Relaxed structures: Zr2S3

One point defect at a time was put into Zr2S3: S vacancy; Zr vacancy (site 3 of 3); Zr interstitial. The perfect cell has 40 atoms. Its lattice was held, and the atoms relaxed.

A neutral S vacancy in Zr2S3 (P-31c), 40-atom cell, relaxed in r2SCAN:
39
Lattice="6.271 0 0 -3.1355 5.4308 0 0 0 24.7809" pbc="T T T"
Zr 0.058 0.068 0.076
Zr 3.12 1.894 0.12
S 2.146 0.052 1.634
S 2.121 3.775 1.632
Zr -0.039 3.512 3.027
S 0.964 1.694 4.573
S 4.137 3.528 4.563
S 1.003 5.3 4.593
Zr 3.088 1.709 6.103
Zr 3.095 5.322 6.135
Zr -0.062 3.521 6.18
S 5.175 1.682 7.697
S 2.062 3.532 7.693
S -1.109 5.36 7.709
Zr 3.104 1.746 9.252
S 1.034 1.757 10.817
S 4.135 3.587 10.805
S 1.049 5.413 10.815
Zr -0.02 3.595 12.338
Zr 3.127 1.781 12.41
Zr 3.122 5.403 12.374
S -1.029 1.788 13.942
S 2.076 3.618 13.929
S -1.077 5.394 13.932
Zr 0.005 3.63 15.49
S 4.216 0.018 17.036
S -2.069 3.687 17.047
S 1.047 1.843 17.051
Zr 0.022 0.047 18.608
Zr 3.167 1.85 18.566
Zr 0.019 3.672 18.64
S 2.104 0.079 20.174
S -1.025 1.838 20.164
S 2.137 3.674 20.159
Zr 3.178 1.891 21.739
S 4.282 0.171 23.295
S 1.114 1.887 23.293
S -2.09 3.727 23.306
Zr 0.088 3.784 24.731

A neutral S vacancy in Zr2S3 (P-31c), 40-atom cell, relaxed in PBEsol:
39
Lattice="6.1311 0 0 -3.0656 5.3097 0 0 0 24.8573" pbc="T T T"
Zr 0.106 0.071 0.101
Zr 3.036 1.893 0.125
S 2.138 0.093 1.689
S 2.092 3.727 1.685
Zr -0.062 3.384 3.015
S 4.018 3.42 4.545
S 0.954 1.621 4.556
S 0.965 5.157 4.572
Zr 3.013 1.641 6.12
Zr 3.013 5.18 6.139
Zr -0.07 3.412 6.173
S 5.064 1.62 7.73
S 1.995 3.436 7.721
S -1.095 5.202 7.74
Zr 3.026 1.689 9.273
S 0.99 1.715 10.826
S 4.046 3.505 10.811
S 1.023 5.266 10.823
Zr 3.053 1.732 12.432
Zr -0.027 3.506 12.382
Zr 3.045 5.275 12.407
S 5.109 1.733 14.004
S 2.036 3.522 13.987
S -1.063 5.282 13.99
Zr 0.001 3.55 15.539
S 4.122 0.038 17.072
S 1.036 1.802 17.09
S -2.037 3.609 17.084
Zr 3.095 1.818 18.642
Zr 0.022 0.055 18.671
Zr 0.018 3.6 18.692
S 2.077 3.612 20.248
S 2.055 0.073 20.266
S -0.988 1.813 20.25
Zr 3.107 1.865 21.812
S 4.23 0.213 23.375
S 1.077 1.882 23.361
S -2.014 3.672 23.367
Zr 0.12 3.761 24.82

A neutral Zr vacancy (site 3 of 3) in Zr2S3 (P-31c), 40-atom cell, relaxed in r2SCAN:
39
Lattice="6.271 0 0 -3.1355 5.4308 0 0 0 24.7809" pbc="T T T"
Zr 0 3.621 0.012
Zr 0 0 0.076
Zr 3.135 1.81 0.099
S -1.011 1.829 1.604
S 2.057 3.641 1.604
S -1.046 5.392 1.604
Zr 0 3.621 3.319
S 4.248 0.028 4.595
S 1.035 1.738 4.595
S 4.123 3.665 4.595
Zr 3.135 1.81 6.038
Zr 0 0 6.2
S 2.067 0.101 7.64
S 5.15 1.739 7.64
S 2.19 3.59 7.64
Zr 3.135 1.81 9.165
S 4.193 0.023 10.817
S 1.059 1.788 10.817
S 4.155 3.62 10.817
Zr 0 3.621 12.33
Zr 0 0 12.354
Zr 3.135 1.81 12.398
S -1.017 1.802 13.926
S 2.084 3.649 13.926
S -1.067 5.411 13.926
Zr 0 3.621 15.479
S 1.021 1.805 17.044
S -2.083 3.645 17.044
S 1.062 5.412 17.044
Zr 0 0 18.605
Zr 3.135 1.81 18.574
Zr 0 3.621 18.638
S 2.073 0.018 20.164
S 5.219 1.786 20.164
S 2.114 3.627 20.164
Zr 3.135 1.81 21.73
S 4.202 0.018 23.278
S 1.05 1.783 23.278
S 4.154 3.63 23.278

A neutral Zr vacancy (site 3 of 3) in Zr2S3 (P-31c), 40-atom cell, relaxed in PBEsol:
39
Lattice="6.1311 0 0 -3.0656 5.3097 0 0 0 24.8573" pbc="T T T"
Zr 0 3.54 0.034
Zr 0 0 0.082
Zr 3.066 1.77 0.099
S -1.002 1.774 1.642
S 2.03 3.555 1.642
S -1.028 5.291 1.642
Zr 0 3.54 3.322
S 4.159 0.045 4.597
S 1.025 1.686 4.597
S 4.013 3.579 4.597
Zr 3.066 1.77 6.085
Zr 0 0 6.212
S 2.036 0.054 7.672
S 5.067 1.736 7.672
S 2.094 3.52 7.672
Zr 3.066 1.77 9.187
S 4.101 0.007 10.817
S 1.021 1.754 10.817
S 4.074 3.548 10.817
Zr 0 0 12.385
Zr 3.066 1.77 12.418
Zr 0 3.54 12.363
S -1.004 1.754 13.979
S 2.048 3.563 13.979
S -1.044 5.302 13.979
Zr 0 3.54 15.525
S 1.008 1.757 17.076
S -2.048 3.559 17.076
S 1.04 5.304 17.076
Zr 3.066 1.77 18.639
Zr 0 0 18.663
Zr 0 3.54 18.691
S 2.024 0.003 20.25
S 5.116 1.751 20.25
S 2.056 3.555 20.25
Zr 3.066 1.77 21.797
S 4.109 0.005 23.34
S 1.015 1.749 23.34
S 4.073 3.556 23.34

A neutral Zr interstitial in Zr2S3 (P-31c), 40-atom cell, relaxed in r2SCAN:
{"group": "P312", "cell": {"a": 6.271, "c": 24.781}, "sites": [["S", "6l", 0.0022, 0.3311, 0.6873], ["S", "6l", 0.3244, 0.0022, 0.9379], ["S", "6l", 0.3313, 0.0029, 0.4382], ["S", "6l", 0.3326, 0.0001, 0.1892], ["Zr", "1c", "1/3", "2/3", 0], ["Zr", "1e", "2/3", "1/3", 0], ["Zr", "1f", "2/3", "1/3", 0.5], ["Zr", "2g", 0, 0, 0.128], ["Zr", "2g", 0, 0, 0.3754], ["Zr", "2h", "1/3", "2/3", 0.1257], ["Zr", "2h", "1/3", "2/3", 0.2519], ["Zr", "2h", "1/3", "2/3", 0.3772], ["Zr", "2i", "2/3", "1/3", 0.1271], ["Zr", "2i", "2/3", "1/3", 0.3739]]}

A neutral Zr interstitial in Zr2S3 (P-31c), 40-atom cell, relaxed in PBEsol:
{"group": "P312", "cell": {"a": 6.131, "c": 24.857}, "sites": [["S", "6l", 0.0011, 0.3298, 0.4395], ["S", "6l", 0.3262, 0.0021, 0.9372], ["S", "6l", 0.3303, 0.0013, 0.6874], ["S", "6l", 0.3323, 0.003, 0.1916], ["Zr", "1c", "1/3", "2/3", 0], ["Zr", "1e", "2/3", "1/3", 0], ["Zr", "1f", "2/3", "1/3", 0.5], ["Zr", "2g", 0, 0, 0.1288], ["Zr", "2g", 0, 0, 0.376], ["Zr", "2h", "1/3", "2/3", 0.1275], ["Zr", "2h", "1/3", "2/3", 0.2523], ["Zr", "2h", "1/3", "2/3", 0.3772], ["Zr", "2i", "2/3", "1/3", 0.1287], ["Zr", "2i", "2/3", "1/3", 0.3749]]}
